Monoclinic TiMoN from first principles

This crystal was derived from TiMoN (Imma; itself made from Mo2N by substitution) by rearranging the Ti and Mo atoms into a pattern of space group C2.

How was it computed?
We optimised the atoms and lattice with plane-wave PBEsol, keeping the symmetry. For comparison we relaxed it with the machine-learned potential PET-OMat-S and r2SCAN.

Computing times, on virtual CPUs of a shared Intel Xeon (Granite Rapids) server
Method | k-points | One run
PBEsol | 7×7×5 | 2.9 min on 1 CPU
r2SCAN | 7×7×5 | 1.8 min on 1 CPU
PET-OMat-S | n/a | under 1 s on 1 CPU
One run is the wall time to compute the 12-atom cell from scratch, at fixed geometry with those k-points, plus any analysis of its bands, orbitals and charges, which differs between methods.

The density of states is a broadened average over interpolated bands, and can be 20% or more from the value at the Fermi level itself.

Where are the atoms?
The crystal is monoclinic (C2). Its primitive cell in extended XYZ format, in Å:
12
Lattice="-2.1121 2.0811 4.0273 2.0811 -2.1121 4.0273 4.1916 4.1916 -0.0311" pbc="T T T"
N 0.002 1.055 3.004
N 4.162 1.022 3.001
N 2.063 1.073 0.989
N 4.182 3.115 5
Ti -0.016 0.993 0.984
Ti 2.078 1.062 2.997
Ti 2.043 1.027 7.035
Ti 2.143 3.152 0.994
Mo 2.082 3.157 4.958
Mo 2.092 5.192 3.065
Mo 4.217 3.123 2.909
Mo -0.052 1.023 5.074

What is known of its stability?
At 0 K, PBEsol finds no imaginary vibration at the zone centre.

What does the calculation predict?
Method | Formation energy (eV/atom) | Volume per atom (Å³) | Bulk modulus (GPa) | Density of states within 0.4 eV of E_F (states/eV per atom)
PBEsol | −0.962 | 11.80 | n/a | 0.60
PET-OMat-S | −0.856 | 12.32 | 196 | n/a
r2SCAN | −0.920 | 11.99 | n/a | 0.54

It has no band gap in PBEsol, and the states at the Fermi level are mainly Ti d and Mo d.